Relaxed structures: MgSn4Te5

One point defect at a time was put into MgSn4Te5: Sn vacancy (site 1 of 2); Te vacancy (site 1 of 3); Te vacancy (site 2 of 3). The perfect cell has 30 atoms. Its lattice was held, and the atoms relaxed.

MgSn4Te5 (C2/m), relaxed in r2SCAN (our DFT code):
{"group": "C2/m", "cell": {"a": 7.721, "b": 4.457, "c": 18.348, "beta": 98.06}, "sites": [["Mg", "2a", 0, 0, 0], ["Sn", "4i", 0.1017, 0.5, 0.8059], ["Sn", "4i", 0.2011, 0, 0.6022], ["Te", "2d", 0, 0.5, 0.5], ["Te", "4i", 0.0986, 0, 0.2954], ["Te", "4i", 0.1961, 0.5, 0.0888]]}

MgSn4Te5 (C2/m), relaxed in LDA (VASP):
{"group": "C2/m", "cell": {"a": 7.588, "b": 4.381, "c": 17.96, "beta": 98.1}, "sites": [["Mg", "2a", 0, 0, 0], ["Sn", "4i", 0.1016, 0.5, 0.8063], ["Sn", "4i", 0.2012, 0, 0.6024], ["Te", "2d", 0, 0.5, 0.5], ["Te", "4i", 0.0986, 0, 0.2949], ["Te", "4i", 0.1962, 0.5, 0.0884]]}

A neutral Sn vacancy (site 1 of 2) in MgSn4Te5 (C2/m), 30-atom cell, relaxed in r2SCAN (our DFT code):
29
Lattice="6.6862 -3.8603 0 6.6862 3.8603 0 -2.2287 1.2868 18.1669" pbc="T T T"
Mg 0.021 -0.012 0.009
Mg 4.429 -0.018 0.018
Mg 8.916 0.033 0.018
Te 4.49 -2.592 1.581
Te 2.21 1.327 1.554
Te 6.642 1.283 1.554
Sn 2.208 -1.275 3.596
Sn 6.692 -1.343 3.57
Sn 4.509 2.597 3.57
Te -0.001 0 5.316
Te 4.453 -0.012 5.36
Te 8.923 0.01 5.36
Sn 4.387 -2.533 7.352
Sn 6.705 1.201 7.359
Sn 2.312 1.313 7.359
Te 2.227 -1.286 9.07
Te 6.697 -1.284 9.091
Te 4.461 2.562 9.091
Sn 4.472 -0.008 10.95
Sn 8.93 -0.009 10.95
Te 4.408 -2.545 12.8
Te 6.672 1.232 12.779
Te 2.269 1.326 12.779
Sn 2.265 -1.308 14.578
Sn 6.686 -1.228 14.558
Sn 4.407 2.544 14.558
Te 4.424 -0.002 16.476
Te 8.9 0.03 16.476
Te 0.008 -0.005 16.581

A neutral Sn vacancy (site 1 of 2) in MgSn4Te5 (C2/m), 30-atom cell, relaxed in PBEsol (our DFT code):
29
Lattice="6.6167 -3.8202 0 6.6167 3.8202 0 -2.2056 1.2734 17.9016" pbc="T T T"
Te 4.425 -2.555 1.579
Te 2.199 1.298 1.567
Te 6.593 1.267 1.567
Sn 2.186 -1.262 3.516
Sn 6.62 -1.319 3.519
Sn 4.452 2.567 3.519
Te 0 0 5.299
Te 4.412 -0.008 5.292
Te 8.83 0.003 5.292
Sn 4.342 -2.507 7.232
Sn 6.622 1.193 7.23
Sn 2.278 1.31 7.23
Te 2.184 -1.261 8.962
Te 6.627 -1.298 8.976
Te 4.437 2.55 8.976
Sn 4.414 -0.01 10.759
Sn 8.833 0.002 10.759
Te 4.385 -2.532 12.607
Te 6.608 1.244 12.588
Te 2.227 1.295 12.588
Sn 2.233 -1.289 14.344
Sn 6.616 -1.221 14.342
Sn 4.365 2.521 14.342
Te 0.007 -0.004 16.306
Te 4.394 -0.007 16.264
Te 8.819 0.019 16.264
Mg -2.191 1.265 17.894
Mg 2.188 1.266 17.892
Mg 6.615 1.292 17.892

A neutral Sn vacancy (site 1 of 2) in MgSn4Te5 (C2/m), 30-atom cell, relaxed in LDA (VASP):
29
Lattice="6.5715 -3.794 0 6.5715 3.794 0 -2.1905 1.2647 17.7809" pbc="T T T"
Te 4.395 -2.537 1.566
Te 2.188 1.287 1.554
Te 6.551 1.256 1.554
Sn 2.175 -1.256 3.487
Sn 6.576 -1.305 3.492
Sn 4.418 2.546 3.492
Te 0.003 -0.002 5.27
Te 4.383 -0.009 5.257
Te 8.771 0.003 5.257
Sn 4.318 -2.493 7.182
Sn 6.574 1.193 7.18
Sn 2.254 1.299 7.18
Te 6.581 -1.295 8.921
Te 2.165 -1.25 8.908
Te 4.412 2.536 8.921
Sn 4.384 -0.011 10.686
Sn 8.773 0.003 10.686
Te 4.362 -2.519 12.518
Te 6.562 1.248 12.501
Te 2.2 1.281 12.501
Sn 2.214 -1.278 14.248
Sn 6.57 -1.214 14.246
Sn 4.337 2.505 14.246
Te 0.004 -0.003 16.192
Te 4.363 -0.005 16.163
Te 8.758 0.018 16.163
Mg -2.176 1.256 17.77
Mg 2.173 1.257 17.768
Mg 6.57 1.284 17.768

A neutral Te vacancy (site 1 of 3) in MgSn4Te5 (C2/m), 30-atom cell, relaxed in r2SCAN (our DFT code):
29
Lattice="6.6862 -3.8603 0 6.6862 3.8603 0 -2.2287 1.2868 18.1669" pbc="T T T"
Mg 4.43 0.025 0.037
Mg 8.879 0.007 0.037
Mg 6.698 3.849 0.032
Te 2.202 1.25 1.626
Te 6.703 1.323 1.626
Te 11.078 1.322 1.56
Sn 8.904 2.576 3.475
Sn 6.673 -1.288 3.619
Sn 4.449 2.579 3.619
Te 8.891 -0.074 5.405
Te 4.506 0.053 5.405
Te 6.603 3.905 5.404
Sn 6.519 1.202 7.334
Sn 11.276 1.205 7.336
Sn 2.213 1.468 7.332
Te 6.663 -1.279 9.087
Te 4.437 2.584 9.086
Sn 3.991 -0.268 10.895
Sn 8.909 0.519 10.9
Sn 7.132 3.596 10.884
Te 2.207 1.291 12.767
Te 6.669 1.297 12.768
Te 11.14 1.285 12.763
Sn 8.899 2.579 14.487
Sn 6.669 -1.281 14.724
Sn 4.439 2.577 14.724
Te 6.628 3.892 16.501
Te 8.9 -0.051 16.558
Te 4.493 0.035 16.558

A neutral Te vacancy (site 1 of 3) in MgSn4Te5 (C2/m), 30-atom cell, relaxed in PBEsol (our DFT code):
29
Lattice="6.6167 -3.8202 0 6.6167 3.8202 0 -2.2056 1.2734 17.9016" pbc="T T T"
Te 2.185 1.277 1.644
Te 6.599 1.283 1.644
Te 11.001 1.284 1.618
Sn 6.602 -1.275 3.52
Sn 8.818 2.545 3.524
Sn 4.401 2.554 3.52
Te 4.425 0.026 5.388
Te 8.803 -0.03 5.389
Te 6.567 3.845 5.378
Sn 6.54 1.248 7.235
Sn 11.074 1.244 7.238
Sn 2.186 1.346 7.234
Te 6.602 -1.258 9.033
Te 4.385 2.548 9.033
Sn 4.094 -0.178 10.674
Sn 8.814 0.373 10.665
Sn 6.867 3.67 10.691
Te 6.545 1.24 12.553
Te 11.077 1.239 12.556
Te 2.193 1.344 12.553
Sn 8.796 2.559 14.261
Sn 6.604 -1.266 14.44
Sn 4.392 2.546 14.44
Te 4.404 0 16.302
Te 8.813 -0.003 16.302
Te 6.615 3.815 16.303
Mg 2.194 1.297 17.888
Mg 6.586 1.265 17.888
Mg 4.413 5.087 17.887

A neutral Te vacancy (site 1 of 3) in MgSn4Te5 (C2/m), 30-atom cell, relaxed in LDA (VASP):
29
Lattice="6.5715 -3.794 0 6.5715 3.794 0 -2.1905 1.2647 17.7809" pbc="T T T"
Te 2.171 1.27 1.628
Te 6.553 1.272 1.628
Te 10.928 1.274 1.609
Sn 6.558 -1.267 3.488
Sn 4.373 2.535 3.488
Sn 8.758 2.527 3.515
Te 6.518 3.821 5.343
Te 4.4 0.026 5.356
Te 8.745 -0.036 5.356
Sn 2.171 1.296 7.19
Sn 6.53 1.259 7.189
Sn 10.966 1.252 7.193
Te 6.558 -1.247 8.968
Te 4.355 2.527 8.968
Sn 4.089 -0.162 10.588
Sn 8.752 0.331 10.586
Sn 6.774 3.673 10.621
Te 6.496 1.228 12.467
Te 11.007 1.229 12.471
Te 2.181 1.343 12.467
Sn 8.731 2.544 14.183
Sn 6.559 -1.255 14.335
Sn 4.364 2.53 14.335
Te 4.373 -0.001 16.195
Te 8.755 0.001 16.195
Te 6.578 3.786 16.202
Mg 2.182 1.287 17.767
Mg 6.544 1.254 17.767
Mg 4.379 5.055 17.766

A neutral Te vacancy (site 2 of 3) in MgSn4Te5 (C2/m), 30-atom cell, relaxed in r2SCAN (our DFT code):
29
Lattice="6.6862 -3.8603 0 6.6862 3.8603 0 -2.2287 1.2868 18.1669" pbc="T T T"
Mg 0.013 -0.008 0.04
Mg 4.443 -0.004 0.04
Mg 8.911 0.015 0.04
Te 4.364 -2.519 1.59
Te 6.679 1.176 1.585
Te 2.321 1.348 1.585
Sn 2.415 -1.394 3.599
Sn 6.686 -1.069 3.592
Sn 4.268 2.465 3.592
Te 4.464 -0.002 5.342
Te 8.92 -0.004 5.342
Sn 4.91 -2.835 7.197
Sn 1.745 1.002 7.184
Sn 6.691 1.848 7.184
Te 2.239 -1.293 9.059
Te 6.696 -1.279 9.052
Te 4.456 2.561 9.052
Sn 0.016 -0.009 10.784
Sn 4.46 0.031 11.035
Sn 8.89 -0.018 11.035
Te 4.448 -2.568 12.81
Te 2.248 1.29 12.77
Te 6.693 1.268 12.77
Sn 2.27 -1.31 14.663
Sn 6.646 -1.28 14.661
Sn 4.432 2.605 14.661
Te 4.467 -0.056 16.544
Te -0.036 0.021 16.534
Te 8.968 0.02 16.544

A neutral Te vacancy (site 2 of 3) in MgSn4Te5 (C2/m), 30-atom cell, relaxed in PBEsol (our DFT code):
29
Lattice="6.6167 -3.8202 0 6.6167 3.8202 0 -2.2056 1.2734 17.9016" pbc="T T T"
Mg 0.016 -0.009 0.019
Mg 4.401 -0.006 0.006
Mg 8.822 0.012 0.006
Te 4.336 -2.503 1.661
Te 6.611 1.193 1.656
Te 2.272 1.319 1.656
Sn 2.301 -1.328 3.57
Sn 6.613 -1.155 3.568
Sn 4.307 2.491 3.568
Te 4.415 0.005 5.358
Te 8.82 -0.006 5.358
Sn 4.744 -2.739 7.02
Sn 1.842 1.057 7.017
Sn 6.622 1.696 7.017
Te 2.264 -1.307 8.901
Te 6.624 -1.206 8.887
Te 4.356 2.507 8.887
Sn -0.002 0.001 10.581
Sn 4.416 0.009 10.803
Sn 8.817 -0.009 10.803
Te 4.425 -2.555 12.614
Te 2.204 1.264 12.584
Te 6.624 1.279 12.584
Sn 2.227 -1.286 14.416
Sn 6.606 -1.25 14.416
Sn 4.385 2.544 14.416
Te -0.018 0.01 16.317
Te 4.422 -0.037 16.343
Te 8.86 0.009 16.343

A neutral Te vacancy (site 2 of 3) in MgSn4Te5 (C2/m), 30-atom cell, relaxed in LDA (VASP):
29
Lattice="6.5715 -3.794 0 6.5715 3.794 0 -2.1905 1.2647 17.7809" pbc="T T T"
Mg 0.013 -0.008 0.024
Mg 4.373 -0.005 0.003
Mg 8.762 0.009 0.003
Te 4.305 -2.485 1.656
Te 6.567 1.186 1.653
Te 2.257 1.308 1.653
Sn 6.568 -1.18 3.546
Sn 4.306 2.491 3.546
Sn 2.256 -1.302 3.55
Te 4.386 0.006 5.323
Te 8.759 -0.008 5.323
Sn 4.682 -2.703 6.961
Sn 1.856 1.064 6.956
Sn 6.578 1.654 6.956
Te 2.253 -1.301 8.838
Te 6.58 -1.191 8.822
Te 4.321 2.486 8.822
Sn -0.005 0.003 10.521
Sn 4.387 0.006 10.715
Sn 8.76 -0.008 10.715
Te 4.396 -2.538 12.531
Te 2.187 1.254 12.5
Te 6.579 1.273 12.5
Sn 2.206 -1.274 14.319
Sn 6.565 -1.242 14.32
Sn 4.359 2.524 14.32
Te -0.017 0.01 16.217
Te 4.392 -0.035 16.245
Te 8.798 0.008 16.245
